Computed properties of CdSbO2F (P21/m)

The starting structure is a calculated one from the Alexandria database (agm005009928).

How was it computed?
The geometry is from HSE06+D3 (VASP, 520 eV cutoff) under symmetry constraints. Values from r2SCAN+D3(BJ) (our DFT code) and the machine-learned potential SevenNet-0+D3(BJ) follow a separate relaxation.

Computing times, on virtual CPUs of a shared AMD EPYC server
Method | k-points | One run
HSE06+D3 (VASP) | 3×4×2 | not given
r2SCAN+D3(BJ) (our DFT code) | 5×6×3 | 86 s on 1 CPU
TASK (VASP) | 5×6×3 | not given
r2SCAN+D4 (our DFT code) | 5×6×3 | 86 s on 1 CPU
SevenNet-0+D3(BJ) | n/a | under 1 s on 1 CPU
One run is the wall time to compute the 10-atom cell from scratch, at fixed geometry with those k-points, plus any analysis of its bands, orbitals and charges, which differs between methods. Semilocal runs correct the energies, forces and stresses of HSE06+D3 (VASP) for a coarse k-mesh, and a single run's time leaves them out.

Spin-orbit coupling is left out of the properties listed below, though the crystal holds Sb. HSE06+D3 (VASP): In tests on layered crystals, this functional mostly had a layer's own lattice within 1%, but put the layers 2 to 3% too far apart. The HSE06+D3 k-mesh is coarse, which can put its gap about 0.05 eV off.

What does the calculation predict?
Property | Method and value
Band gap (eV) | HSE06+D3 gives 3.09, r2SCAN+D3(BJ) gives 2.55
Formation energy (eV/atom) | r2SCAN+D3(BJ) gives −1.731, SevenNet-0+D3(BJ) gives −1.610
Volume per atom (Å³) | HSE06+D3 gives 15.65, r2SCAN+D3(BJ) gives 15.30, SevenNet-0+D3(BJ) gives 15.70
Harmonic-mean electron mass (m_e) | r2SCAN+D3(BJ) gives 1.176
Harmonic-mean hole mass (m_e) | r2SCAN+D3(BJ) gives 0.87
Highest TO phonon at Γ (cm⁻¹) | SevenNet-0+D3(BJ) gives 618

In HSE06+D3 the valence edge is mainly O p and Sb s.

What is known of its stability?
At 0 K, rVV10 in our DFT code finds it unstable against strain.

Where are the atoms?
The crystal is monoclinic (P21/m). Its primitive cell in POSCAR format:
CdSbO2F
1.0
5.3921 0 0.0462
0 3.9306 0
-1.1013 0 7.3737
O F Cd Sb
4 2 2 2
Direct
0.9501 0.75 0.0842
0.0499 0.25 0.9158
0.9775 0.75 0.6601
0.0225 0.25 0.3399
0.5879 0.75 0.3638
0.4121 0.25 0.6362
0.2096 0.75 0.4258
0.7904 0.25 0.5742
0.1938 0.75 0.8942
0.8062 0.25 0.1058